Crystal record: In2GaP3 (R3)

The starting structure is that of InP (P6_3mc), with 1/3 of the In replaced by Ga in one ordered arrangement.

Method
Our DFT code relaxed the cell in r2SCAN, with our DFT code's soft PAW datasets, plane waves to 500 eV, Gaussian smearing of 0.1 eV. A copy was also relaxed with the hybrid HSE06 (our DFT code) and PBEsol (our DFT code).

Computing times, on virtual CPUs of a shared AMD EPYC server
Method | k-points | One run
r2SCAN (our DFT code) | 6×6×6 | 2.3 min on 1 CPU
PBEsol (our DFT code) | 6×6×6 | 84 s on 1 CPU
SCAN (VASP) | 6×6×6 | not given
OFR2 (VASP) | 6×6×6 | not given
LC-ωPBE (our DFT code) | 3×3×3 | 57 s on 2 CPUs
HSE06 (our DFT code) | 6×6×6 | 66 s on 8 CPUs
One run is the wall time to compute the 12-atom cell from scratch, at fixed geometry with those k-points, plus any analysis of its bands, orbitals and charges, which differs between methods. Semilocal runs correct the energies, forces and stresses of LC-ωPBE (our DFT code) for a coarse k-mesh, and a single run's time leaves them out.

The formation energy's elemental references include orthorhombic P.

Structure
The crystal is trigonal (R3). Its primitive cell in extended XYZ format, in Å:
12
Lattice="3.5137 2.0286 6.6864 -3.5137 2.0286 6.6864 0 -4.0573 6.6864" pbc="T T T"
P 0 0 12.544
P -1.252 2.134 9.259
P 0 0 19.06
P 2.474 0.017 9.259
P 0 0 5.779
P -1.222 -2.151 9.259
Ga 0 0 16.683
Ga 0 0 3.388
In 0 0 10.018
In -1.206 2.027 6.698
In 2.359 0.031 6.698
In -1.152 -2.058 6.698

Properties
Property | r2SCAN | HSE06 | PBEsol
Band gap (eV) | 1.12 | 1.49 | 0.68
Formation energy (eV/atom) | −0.395 | −0.368 | −0.250
Volume per atom (Å³) | 23.83 | 23.84 | 23.52
Harmonic-mean electron mass (m_e) | 0.106 | 0.112 | 0.077
Harmonic-mean hole mass (m_e) | 0.23 | 0.24 | 0.18

In r2SCAN the gap is direct; the valence edge is mainly P p; the conduction edge is mainly P s and Ga s. LC-ωPBE typically makes a semiconductor's gap 4.5 eV too wide. The hybrid LC-ωPBE in our DFT code disagrees on the band gap, giving 6.26 eV. The tight-binding model GFN1-xTB has no result, as it failed a test of convergence.

Stability
At 0 K, r2SCAN finds no imaginary vibration at the zone centre.